Relaxed structures: Ta

In pure Ta, a fraction x of the Ta atoms was replaced by Fe. Every composition used one cell of 4 atoms, and the atoms and the lattice relaxed.

Ta (Im-3m), relaxed in RPBE (GPAW):
{"group": "Im-3m", "cell": {"a": 3.339}, "sites": [["Ta", "2a", 0, 0, 0]]}

Ta3Fe (Fm-3m), relaxed in PBEsol (VASP):
{"group": "Fm-3m", "cell": {"a": 6.296}, "sites": [["Fe", "4a", 0, 0, 0], ["Ta", "4b", 0, 0, 0.5], ["Ta", "8c", 0.25, 0.25, 0.25]]}

Ta3Fe (Fm-3m), relaxed in RPBE (GPAW):
{"group": "Fm-3m", "cell": {"a": 6.414}, "sites": [["Fe", "4a", 0, 0, 0], ["Ta", "4b", 0, 0, 0.5], ["Ta", "8c", 0.25, 0.25, 0.25]]}

Ta3Fe (Fm-3m), relaxed in r2SCAN (GPAW):
{"group": "Fm-3m", "cell": {"a": 6.347}, "sites": [["Fe", "4a", 0, 0, 0], ["Ta", "4b", 0, 0, 0.5], ["Ta", "8c", 0.25, 0.25, 0.25]]}

TaFe (Pm-3m), spin-polarized, relaxed in RPBE (GPAW):
{"group": "Pm-3m", "cell": {"a": 3.091}, "sites": [["Fe", "1b", 0.5, 0.5, 0.5], ["Ta", "1a", 0, 0, 0]]}

TaFe (Pm-3m), spin-polarized, relaxed in r2SCAN (GPAW):
{"group": "Pm-3m", "cell": {"a": 3.071}, "sites": [["Fe", "1b", 0.5, 0.5, 0.5], ["Ta", "1a", 0, 0, 0]]}

TaFe3 (Fm-3m), spin-polarized, relaxed in RPBE (GPAW):
{"group": "Fm-3m", "cell": {"a": 5.962}, "sites": [["Fe", "4a", 0, 0, 0], ["Fe", "8c", 0.25, 0.25, 0.25], ["Ta", "4b", 0, 0, 0.5]]}

TaFe3 (Fm-3m), spin-polarized, relaxed in r2SCAN (GPAW):
{"group": "Fm-3m", "cell": {"a": 5.936}, "sites": [["Fe", "4a", 0, 0, 0], ["Fe", "8c", 0.25, 0.25, 0.25], ["Ta", "4b", 0, 0, 0.5]]}
